LiEuAs (Pnma)

The starting structure is Materials Project mp-1095352.

Method
VASP relaxed the atoms and the lattice in PBE+U, with PBE PAW potentials (Li_sv, As, Eu), a 520 eV cutoff, Gaussian smearing of 0.1 eV, U = 6 eV on Eu f and 4×6×3 k-points along the computed cell's own vectors. The spins are collinear and spin–orbit coupling is left out, so no moment has an orbital part. An atom's moment is the part within a sphere round it, so the atoms' moments needn't add up to the cell's. In a test, a search of spin orders like the one below ended with antiparallel spins for three in four known antiferromagnets, and with parallel ones for seven in eight ferromagnets.

Computing times, on virtual CPUs of a shared server
Method | k-points | Work | Runs | Total CPU time
PBE+U (VASP) | 4×6×3 | 1 cell of 12 atoms, relaxed | 5 | 11 h
A total includes any relaxation, mostly from another method's geometry, and further runs for band edges, spin states, other properties or references, whose cells and meshes can differ.

The PBE+U formation energy is against the pure elements, each relaxed by the same method, and has no fitted corrections. In a test on known compounds, such values lay typically 0.05 eV per atom from measured enthalpies, and over 0.18 in one case of ten. It doesn't show whether the crystal is stable against other compounds.

Structure
The crystal is orthorhombic, Pnma (No. 62), with a = 7.563 Å, b = 4.492 Å, c = 8.086 Å. These and the sites are of the conventional cell, and the computed one has 12 atoms.

Element | Site | Position | Spin moment in PBE+U (μB)
Li | 4c | 0.1513, 1/4, 0.5698 | 0.00
As | 4c | 0.2235, 3/4, 0.4026 | −0.06
Eu | 4c | 0.0102, 1/4, 0.2008 | 6.74

Results
Property | Method and value
Net spin moment of the 12-atom cell | PBE+U gives 28.00 μB
Formation energy | PBE+U gives −1.036 eV/atom
Volume | PBE+U gives 22.89 Å³ per atom

In PBE+U the state given has parallel spins, and a gap at the computed k-points. Its spins started with sizes of 7 μB on Eu. The crystal was first relaxed from a start with parallel spins, and two other patterns of signs were then tried at that geometry. The first state is the one given. The nearest other had antiparallel spins that cancel, and lay within 1 meV per atom of Eu of it, above or below. So small a difference leaves the true order open. The relaxation kept the symmetry of the atoms and their starting spins. Any distortions of under 0.02 Å were then averaged out.